Relaxed structures: CaWO4

Biaxial strain was applied to CaWO4 in the (100) plane. Positive strain is tensile. The atoms and the rest of the lattice relaxed, so that the only stress is the imposed one.

CaWO4 (I41/a), +1% biaxial strain in the (100) plane, relaxed in r2SCAN (VASP):
{"group": "C2/c", "cell": {"a": 7.413, "b": 11.473, "c": 5.213, "beta": 134.24}, "sites": [["Ca", "4e", 0, 0.1253, 0.75], ["O", "8f", 0.1515, 0.29, 0.1588], ["O", "8f", 0.2412, 0.4611, 0.6469], ["W", "4e", 0, 0.3769, 0.25]]}

CaWO4 (I41/a), +1% biaxial strain in the (100) plane, relaxed in PBEsol (VASP):
{"group": "C2/c", "cell": {"a": 7.347, "b": 11.363, "c": 5.178, "beta": 133.99}, "sites": [["Ca", "4e", 0, 0.1257, 0.75], ["O", "8f", 0.1531, 0.2897, 0.1606], ["O", "8f", 0.2416, 0.4629, 0.6522], ["W", "4e", 0, 0.3788, 0.25]]}

CaWO4 (I41/a), +2% biaxial strain in the (100) plane, relaxed in r2SCAN (VASP):
{"group": "C2/c", "cell": {"a": 7.398, "b": 11.587, "c": 5.17, "beta": 133.54}, "sites": [["Ca", "4e", 0, 0.1256, 0.75], ["O", "8f", 0.1491, 0.2913, 0.1552], ["O", "8f", 0.2406, 0.4607, 0.6474], ["W", "4e", 0, 0.3785, 0.25]]}

CaWO4 (I41/a), +2% biaxial strain in the (100) plane, relaxed in PBEsol (VASP):
{"group": "C2/c", "cell": {"a": 7.3, "b": 11.476, "c": 5.123, "beta": 133.02}, "sites": [["Ca", "4e", 0, 0.1263, 0.75], ["O", "8f", 0.1504, 0.2919, 0.1574], ["O", "8f", 0.241, 0.4632, 0.6556], ["W", "4e", 0, 0.3823, 0.25]]}

CaWO4 (I41/a), +3% biaxial strain in the (100) plane, relaxed in r2SCAN (VASP):
{"group": "C2/c", "cell": {"a": 7.391, "b": 11.701, "c": 5.13, "beta": 132.9}, "sites": [["Ca", "4e", 0, 0.1259, 0.75], ["O", "8f", 0.1472, 0.2924, 0.1522], ["O", "8f", 0.2398, 0.4601, 0.6476], ["W", "4e", 0, 0.3796, 0.25]]}

CaWO4 (I41/a), +3% biaxial strain in the (100) plane, relaxed in PBEsol (VASP):
{"group": "C2/c", "cell": {"a": 7.257, "b": 11.588, "c": 5.067, "beta": 132.05}, "sites": [["Ca", "4e", 0, 0.1269, 0.75], ["O", "8f", 0.149, 0.2943, 0.1559], ["O", "8f", 0.2399, 0.4634, 0.6598], ["W", "4e", 0, 0.3857, 0.25]]}

CaWO4 (I41/a), +3% biaxial strain in the (100) plane, other dimensions held, relaxed in r2SCAN (VASP):
{"group": "C2/c", "cell": {"a": 7.549, "b": 11.701, "c": 5.258, "beta": 134.15}, "sites": [["Ca", "4e", 0, 0.3747, 0.75], ["O", "8f", 0.1448, 0.2087, 0.6376], ["O", "8f", 0.24, 0.0407, 0.3393], ["W", "4e", 0, 0.1236, 0.25]]}

CaWO4 (I41/a), +3% biaxial strain in the (100) plane, other dimensions held, relaxed in PBEsol (VASP):
{"group": "C2/c", "cell": {"a": 7.514, "b": 11.588, "c": 5.234, "beta": 134.15}, "sites": [["Ca", "4e", 0, 0.3746, 0.75], ["O", "8f", 0.1461, 0.2095, 0.6392], ["O", "8f", 0.2407, 0.0394, 0.3373], ["W", "4e", 0, 0.123, 0.25]]}
